Relaxed structures: FeNiCu2

In FeNiCu2, every Cu atom was replaced by Li, Ag or Au. Each began in the structure of FeNiCu2, and the atoms and the lattice relaxed within its symmetry.

FeNiCu2 (P4mm), spin-polarized, relaxed in optPBE-vdW (VASP):
{"group": "P4mm", "cell": {"a": 2.544, "c": 7.272}, "sites": [["Cu", "1a", 0, 0, 0.4868], ["Cu", "1b", 0.5, 0.5, 0.7426], ["Fe", "1a", 0, 0, 0.0008], ["Ni", "1b", 0.5, 0.5, 0.2383]]}

FeNiCu2 (P4mm), spin-polarized, relaxed in LDA (GPAW):
{"group": "P4mm", "cell": {"a": 2.457, "c": 7.049}, "sites": [["Cu", "1a", 0, 0, 0.4875], ["Cu", "1b", 0.5, 0.5, 0.7426], ["Fe", "1a", 0, 0, 0.9999], ["Ni", "1b", 0.5, 0.5, 0.2385]]}

FeNiLi2 (P4mm), spin-polarized, relaxed in optPBE-vdW (VASP):
{"group": "P4mm", "cell": {"a": 2.569, "c": 8.124}, "sites": [["Fe", "1a", 0, 0, 0.0211], ["Li", "1a", 0, 0, 0.4536], ["Li", "1b", 0.5, 0.5, 0.7665], ["Ni", "1b", 0.5, 0.5, 0.2273]]}

FeNiAg2 (P4mm), spin-polarized, relaxed in optPBE-vdW (VASP):
{"group": "P4mm", "cell": {"a": 2.836, "c": 7.4}, "sites": [["Ag", "1a", 0, 0, 0.4668], ["Ag", "1b", 0.5, 0.5, 0.7623], ["Fe", "1a", 0, 0, 0.0289], ["Ni", "1b", 0.5, 0.5, 0.2106]]}

FeNiAu2 (P4mm), spin-polarized, relaxed in optPBE-vdW (VASP):
{"group": "P4mm", "cell": {"a": 2.888, "c": 7.212}, "sites": [["Au", "1a", 0, 0, 0.4616], ["Au", "1b", 0.5, 0.5, 0.7688], ["Fe", "1a", 0, 0, 0.027], ["Ni", "1b", 0.5, 0.5, 0.2111]]}

FeNiAu2 (P4mm), spin-polarized, relaxed in LDA (GPAW):
{"group": "P4mm", "cell": {"a": 2.777, "c": 7.16}, "sites": [["Au", "1a", 0, 0, 0.4626], ["Au", "1b", 0.5, 0.5, 0.7679], ["Fe", "1a", 0, 0, 0.0251], ["Ni", "1b", 0.5, 0.5, 0.2129]]}

FeNiAg2 (P4mm), held on the lattice of FeNiCu2, spin-polarized, relaxed in PBEsol (VASP):
{"group": "P4mm", "cell": {"a": 2.493, "c": 7.111}, "sites": [["Ag", "1a", 0, 0, 0.4724], ["Ag", "1b", 0.5, 0.5, 0.7581], ["Fe", "1a", 0, 0, 0.0168], ["Ni", "1b", 0.5, 0.5, 0.2212]]}

FeNiAg2 (P4mm), held on the lattice of FeNiCu2, spin-polarized, relaxed in optPBE-vdW (VASP):
{"group": "P4mm", "cell": {"a": 2.544, "c": 7.272}, "sites": [["Ag", "1a", 0, 0, 0.4721], ["Ag", "1b", 0.5, 0.5, 0.7583], ["Fe", "1a", 0, 0, 0.0173], ["Ni", "1b", 0.5, 0.5, 0.2208]]}
